Computed properties of Ru4SnSi3 (R3)

Ru4SnSi3 was derived from Ru4GeSi3 (R3; itself made from RuSi by substitution) by replacing Ge by Sn.

How was it computed?
The geometry is from PBEsol (our DFT code, 420 eV cutoff) under symmetry constraints. Single-point runs followed with LAK (VASP). Values from the machine-learned potential MACE-MPA-0 follow a separate relaxation.

Computing times, on virtual CPUs of a shared Intel Xeon (Granite Rapids) server
Method | k-points | One run
PBEsol (our DFT code) | 5×5×5 | 40 s on 1 CPU
LAK (VASP) | 5×5×5 | not given
MACE-MPA-0 | n/a | under 1 s on 1 CPU
One run is the wall time to compute the 8-atom cell from scratch, at fixed geometry with those k-points, plus any analysis of its bands, orbitals and charges, which differs between methods.

What does the calculation predict?
Band gap (eV): PBEsol gives 0.04, LAK gives 0.17
Formation energy (eV/atom): PBEsol gives −0.466, MACE-MPA-0 gives −0.450
Volume per atom (Å³): PBEsol gives 13.97, MACE-MPA-0 gives 14.41
Bulk modulus (GPa): PBEsol gives 208, MACE-MPA-0 gives 163
Shear modulus (GPa): PBEsol gives 96, MACE-MPA-0 gives 92
Debye temperature from elasticity (K): PBEsol gives 451, MACE-MPA-0 gives 441
Highest TO phonon at Γ (cm⁻¹): PBEsol gives 410, MACE-MPA-0 gives 391

What is known of its stability?
At 0 K, PBEsol finds no imaginary vibration at the zone centre.

Where are the atoms?
{"space_group": "R3 (No. 146, hexagonal axes)", "abc_angstrom": [6.717, 6.717, 8.582], "angles": [90, 90, 120], "sites": [["Si", "9b", 0.053, 0.2704, 0.1119], ["Sn", "3a", 0, 0, 0.6565], ["Ru", "9b", 0.4137, 0.3322, 0.2157], ["Ru", "3a", 0, 0, 0.3607]]}